Relaxed structures: AlSnS2

Films of AlSnS2 with (100) faces were cut to different thicknesses. Each has the bulk's composition, and bare surfaces. Indices refer to the conventional cell of the ordered crystal (I4/mcm). The in-plane lattice was held at the bulk's, and all atoms relaxed.

AlSnS2 (I4/mcm), relaxed in r2SCAN (our DFT code):
{"group": "I4/mcm", "cell": {"a": 7.868, "c": 6.165}, "sites": [["Al", "4b", 0, 0.5, 0.25], ["S", "8h", 0.1516, 0.3484, 0.5], ["Sn", "4c", 0, 0, 0]]}

AlSnS2 (I4/mcm), relaxed in PBEsol (our DFT code):
{"group": "I4/mcm", "cell": {"a": 7.763, "c": 6.103}, "sites": [["Al", "4b", 0, 0.5, 0.25], ["S", "8h", 0.1553, 0.3447, 0.5], ["Sn", "4c", 0, 0, 0]]}

AlSnS2 (I4/mcm), relaxed in r2SCAN+SOC (our DFT code):
{"group": "I4/mcm", "cell": {"a": 7.872, "c": 6.159}, "sites": [["Al", "4b", 0, 0.5, 0.25], ["S", "8h", 0.1516, 0.3484, 0.5], ["Sn", "4c", 0, 0, 0]]}

AlSnS2 (I4/mcm), relaxed in LDA (SIESTA):
{"group": "I4/mcm", "cell": {"a": 7.708, "c": 6.07}, "sites": [["Al", "4b", 0, 0.5, 0.25], ["S", "8h", 0.1569, 0.3431, 0.5], ["Sn", "4c", 0, 0, 0]]}

The (100) surface of AlSnS2 (I4/mcm), 3.9 Å film, relaxed in r2SCAN (our DFT code):
8
Lattice="7.8683 0 0 0 6.164 0 0 0 15.42" pbc="T T F"
S 6.581 0 6.633
S 1.287 3.082 6.633
Sn 3.934 0 7.71
Al 0 1.541 7.71
Sn 3.934 3.082 7.71
Al 0 4.623 7.71
S 1.287 0 8.787
S 6.581 3.082 8.787

The (100) surface of AlSnS2 (I4/mcm), 3.9 Å film, relaxed in PBEsol (our DFT code):
8
Lattice="7.7629 0 0 0 6.103 0 0 0 15.42" pbc="T T F"
S 6.48 0 6.609
S 1.283 3.051 6.609
Sn 3.881 0 7.71
Al 0 1.526 7.71
Sn 3.881 3.051 7.71
Al 0 4.577 7.71
S 1.283 0 8.811
S 6.48 3.051 8.811

The (100) surface of AlSnS2 (I4/mcm), 3.9 Å film, relaxed in r2SCAN+SOC (our DFT code):
8
Lattice="7.8724 0 0 0 6.1587 0 0 0 15.42" pbc="T T F"
S 6.585 0 6.632
S 1.288 3.079 6.632
Sn 3.936 0 7.71
Al 0 1.54 7.71
Sn 3.936 3.079 7.71
Al 0 4.619 7.71
S 1.288 0 8.788
S 6.585 3.079 8.788

The (100) surface of AlSnS2 (I4/mcm), 3.9 Å film, relaxed in LDA (SIESTA):
8
Lattice="7.7083 0 0 0 6.071 0 0 0 15.42" pbc="T T F"
S 6.435 0 6.584
S 1.274 3.035 6.584
Sn 3.854 0 7.71
Al 0 1.518 7.71
Sn 3.854 3.035 7.71
Al 0 4.553 7.71
S 1.274 0 8.836
S 6.435 3.035 8.836

The (100) surface of AlSnS2 (I4/mcm), 7.8 Å film, relaxed in r2SCAN (our DFT code):
16
Lattice="7.8683 0 0 0 6.164 0 0 0 19.3157" pbc="T T F"
S 6.654 0 6.737
S 1.214 3.082 6.737
Sn 4.038 0 7.629
Sn 3.83 3.082 7.629
Al 0 1.541 7.902
Al 0 4.623 7.902
S 1.17 0 9.13
S 6.698 3.082 9.13
S 5.104 0 10.186
S 2.764 3.082 10.186
Al 3.934 1.541 11.413
Al 3.934 4.623 11.413
Sn 0.104 0 11.686
Sn 7.764 3.082 11.686
S 2.72 0 12.578
S 5.148 3.082 12.578

The (100) surface of AlSnS2 (I4/mcm), 7.8 Å film, relaxed in PBEsol (our DFT code):
16
Lattice="7.7629 0 0 0 6.103 0 0 0 19.3157" pbc="T T F"
S 6.541 0 6.727
S 1.222 3.051 6.727
Sn 3.944 0 7.673
Sn 3.818 3.051 7.673
Al 0 1.526 7.897
Al 0 4.577 7.897
S 1.194 0 9.134
S 6.569 3.051 9.134
S 5.075 0 10.182
S 2.687 3.051 10.182
Al 3.881 1.526 11.419
Al 3.881 4.577 11.419
Sn 0.063 0 11.643
Sn 7.7 3.051 11.643
S 2.66 0 12.589
S 5.103 3.051 12.589

The (100) surface of AlSnS2 (I4/mcm), 7.8 Å film, relaxed in r2SCAN+SOC (our DFT code):
16
Lattice="7.8724 0 0 0 6.1587 0 0 0 19.3157" pbc="T T F"
S 6.658 0 6.738
S 1.214 3.079 6.738
Sn 4.039 0 7.629
Sn 3.833 3.079 7.629
Al 0 1.54 7.904
Al 0 4.619 7.904
S 1.169 0 9.133
S 6.703 3.079 9.133
S 5.105 0 10.183
S 2.767 3.079 10.183
Al 3.936 1.54 11.412
Al 3.936 4.619 11.412
Sn 0.103 0 11.686
Sn 7.77 3.079 11.686
S 2.722 0 12.578
S 5.15 3.079 12.578

The (100) surface of AlSnS2 (I4/mcm), 7.8 Å film, relaxed in LDA (SIESTA):
16
Lattice="7.7083 0 0 0 6.071 0 0 0 19.3157" pbc="T T F"
S 6.494 0 6.725
S 1.214 3.035 6.725
Sn 3.886 0 7.667
Sn 3.823 3.035 7.667
Al 0 1.518 7.909
Al 0 4.553 7.909
S 1.209 0 9.146
S 6.499 3.035 9.146
S 5.064 0 10.17
S 2.645 3.035 10.17
Al 3.854 1.518 11.407
Al 3.854 4.553 11.407
Sn 0.032 0 11.649
Sn 7.677 3.035 11.649
S 2.64 0 12.59
S 5.068 3.035 12.59

The (100) surface of AlSnS2 (I4/mcm), 11.7 Å film, relaxed in r2SCAN (our DFT code):
24
Lattice="7.8683 0 0 0 6.164 0 0 0 23.2115" pbc="T T F"
S 6.669 0 6.629
S 1.2 3.082 6.629
Sn 4.075 0 7.289
Sn 3.793 3.082 7.289
Al 0 1.541 7.83
Al 0 4.623 7.83
S 1.209 0 8.981
S 6.659 3.082 8.981
S 5.168 0 10.452
S 2.7 3.082 10.452
Sn 0 0 11.606
Al 3.934 1.541 11.606
Sn 0 3.082 11.606
Al 3.934 4.623 11.606
S 2.7 0 12.76
S 5.168 3.082 12.76
S 6.659 0 14.23
S 1.209 3.082 14.23
Al 0 1.541 15.381
Al 0 4.623 15.381
Sn 3.793 0 15.922
Sn 4.075 3.082 15.922
S 1.2 0 16.582
S 6.669 3.082 16.582

The (100) surface of AlSnS2 (I4/mcm), 11.7 Å film, relaxed in PBEsol (our DFT code):
24
Lattice="7.7629 0 0 0 6.103 0 0 0 23.2115" pbc="T T F"
S 6.543 0 6.679
S 1.219 3.051 6.679
Sn 3.981 0 7.529
Sn 3.782 3.051 7.529
Al 0 1.526 7.863
Al 0 4.577 7.863
S 1.233 0 9.033
S 6.529 3.051 9.033
S 5.104 0 10.411
S 2.659 3.051 10.411
Sn 0 0 11.606
Al 3.881 1.526 11.606
Sn 0 3.051 11.606
Al 3.881 4.577 11.606
S 2.659 0 12.8
S 5.104 3.051 12.8
S 6.529 0 14.179
S 1.233 3.051 14.179
Al 0 1.526 15.349
Al 0 4.577 15.349
Sn 3.782 0 15.683
Sn 3.981 3.051 15.683
S 1.219 0 16.533
S 6.543 3.051 16.533

The (100) surface of AlSnS2 (I4/mcm), 11.7 Å film, relaxed in r2SCAN+SOC (our DFT code):
24
Lattice="7.8724 0 0 0 6.1587 0 0 0 23.2115" pbc="T T F"
S 6.673 0 6.627
S 1.2 3.079 6.627
Sn 4.082 0 7.292
Sn 3.791 3.079 7.292
Al 0 1.54 7.829
Al 0 4.619 7.829
S 1.209 0 8.981
S 6.663 3.079 8.981
S 5.17 0 10.45
S 2.702 3.079 10.45
Sn 0 0 11.606
Al 3.936 1.54 11.606
Sn 0 3.079 11.606
Al 3.936 4.619 11.606
S 2.702 0 12.761
S 5.17 3.079 12.761
S 6.663 0 14.23
S 1.209 3.079 14.23
Al 0 1.54 15.382
Al 0 4.619 15.382
Sn 3.791 0 15.92
Sn 4.082 3.079 15.92
S 1.2 0 16.584
S 6.673 3.079 16.584

The (100) surface of AlSnS2 (I4/mcm), 11.7 Å film, relaxed in LDA (SIESTA):
24
Lattice="7.7083 0 0 0 6.071 0 0 0 23.2115" pbc="T T F"
S 6.496 0 6.697
S 1.212 3.035 6.697
Sn 3.925 0 7.57
Sn 3.783 3.035 7.57
Al 0 1.518 7.888
Al 0 4.553 7.888
S 1.25 0 9.062
S 6.459 3.035 9.062
S 5.072 0 10.393
S 2.636 3.035 10.393
Sn 0 0 11.606
Al 3.854 1.518 11.606
Sn 0 3.035 11.606
Al 3.854 4.553 11.606
S 2.636 0 12.818
S 5.072 3.035 12.818
S 6.459 0 14.149
S 1.25 3.035 14.149
Al 0 1.518 15.323
Al 0 4.553 15.323
Sn 3.783 0 15.641
Sn 3.925 3.035 15.641
S 1.212 0 16.514
S 6.496 3.035 16.514

The (100) surface of AlSnS2 (I4/mcm), 15.6 Å film, relaxed in r2SCAN (our DFT code):
32
Lattice="7.8683 0 0 0 6.164 0 0 0 27.1072" pbc="T T F"
S 6.704 0 6.6
S 1.164 3.082 6.6
Sn 4.059 0 6.94
Sn 3.81 3.082 6.94
Al 0 1.541 7.833
Al 0 4.623 7.833
S 1.18 0 9.021
S 6.688 3.082 9.021
S 5.177 0 10.464
S 2.691 3.082 10.464
Sn 7.747 0 11.547
Sn 0.121 3.082 11.547
Al 3.934 1.541 11.606
Al 3.934 4.623 11.606
S 2.72 0 12.774
S 5.148 3.082 12.774
S 6.654 0 14.333
S 1.214 3.082 14.333
Al 0 1.541 15.501
Al 0 4.623 15.501
Sn 3.813 0 15.56
Sn 4.056 3.082 15.56
S 1.243 0 16.643
S 6.626 3.082 16.643
S 5.114 0 18.086
S 2.754 3.082 18.086
Al 3.934 1.541 19.274
Al 3.934 4.623 19.274
Sn 0.125 0 20.167
Sn 7.744 3.082 20.167
S 2.77 0 20.507
S 5.098 3.082 20.507

The (100) surface of AlSnS2 (I4/mcm), 15.6 Å film, relaxed in PBEsol (our DFT code):
32
Lattice="7.7629 0 0 0 6.103 0 0 0 27.1072" pbc="T T F"
S 6.566 0 6.759
S 1.197 3.051 6.759
Sn 3.976 0 7.523
Sn 3.787 3.051 7.523
Al 0 1.526 7.979
Al 0 4.577 7.979
S 1.206 0 9.177
S 6.556 3.051 9.177
S 5.084 0 10.2
S 2.679 3.051 10.2
Al 3.881 1.526 11.423
Al 3.881 4.577 11.423
Sn 7.571 0 11.689
Sn 0.192 3.051 11.689
S 2.684 0 12.626
S 5.079 3.051 12.626
S 6.565 0 14.481
S 1.198 3.051 14.481
Sn 3.69 0 15.418
Sn 4.073 3.051 15.418
Al 0 1.526 15.685
Al 0 4.577 15.685
S 1.203 0 16.907
S 6.56 3.051 16.907
S 5.088 0 17.93
S 2.675 3.051 17.93
Al 3.881 1.526 19.128
Al 3.881 4.577 19.128
Sn 0.095 0 19.584
Sn 7.668 3.051 19.584
S 2.685 0 20.348
S 5.078 3.051 20.348

The (100) surface of AlSnS2 (I4/mcm), 15.6 Å film, relaxed in r2SCAN+SOC (our DFT code):
32
Lattice="7.8724 0 0 0 6.1587 0 0 0 27.1072" pbc="T T F"
S 6.707 0 6.598
S 1.165 3.079 6.598
Sn 4.059 0 6.941
Sn 3.814 3.079 6.941
Al 0 1.54 7.83
Al 0 4.619 7.83
S 1.179 0 9.02
S 6.693 3.079 9.02
S 5.179 0 10.461
S 2.693 3.079 10.461
Sn 7.749 0 11.543
Sn 0.124 3.079 11.543
Al 3.936 1.54 11.604
Al 3.936 4.619 11.604
S 2.722 0 12.773
S 5.151 3.079 12.773
S 6.658 0 14.335
S 1.215 3.079 14.335
Al 0 1.54 15.503
Al 0 4.619 15.503
Sn 3.812 0 15.565
Sn 4.06 3.079 15.565
S 1.243 0 16.646
S 6.63 3.079 16.646
S 5.115 0 18.087
S 2.757 3.079 18.087
Al 3.936 1.54 19.277
Al 3.936 4.619 19.277
Sn 0.122 0 20.167
Sn 7.75 3.079 20.167
S 2.771 0 20.51
S 5.102 3.079 20.51

The (100) surface of AlSnS2 (I4/mcm), 15.6 Å film, relaxed in LDA (SIESTA):
32
Lattice="7.7083 0 0 0 6.071 0 0 0 27.1072" pbc="T T F"
S 6.522 0 6.797
S 1.186 3.035 6.797
Sn 3.916 0 7.556
Sn 3.792 3.035 7.556
Al 0 1.518 8.026
Al 0 4.553 8.026
S 1.236 0 9.218
S 6.473 3.035 9.218
S 5.07 0 10.237
S 2.638 3.035 10.237
Al 3.854 1.518 11.451
Al 3.854 4.553 11.451
Sn 7.539 0 11.715
Sn 0.169 3.035 11.715
S 2.654 0 12.666
S 5.055 3.035 12.666
S 6.508 0 14.441
S 1.201 3.035 14.441
Sn 3.685 0 15.392
Sn 4.023 3.035 15.392
Al 0 1.518 15.656
Al 0 4.553 15.656
S 1.216 0 16.87
S 6.492 3.035 16.87
S 5.09 0 17.889
S 2.619 3.035 17.889
Al 3.854 1.518 19.081
Al 3.854 4.553 19.081
Sn 0.062 0 19.551
Sn 7.646 3.035 19.551
S 2.668 0 20.31
S 5.04 3.035 20.31
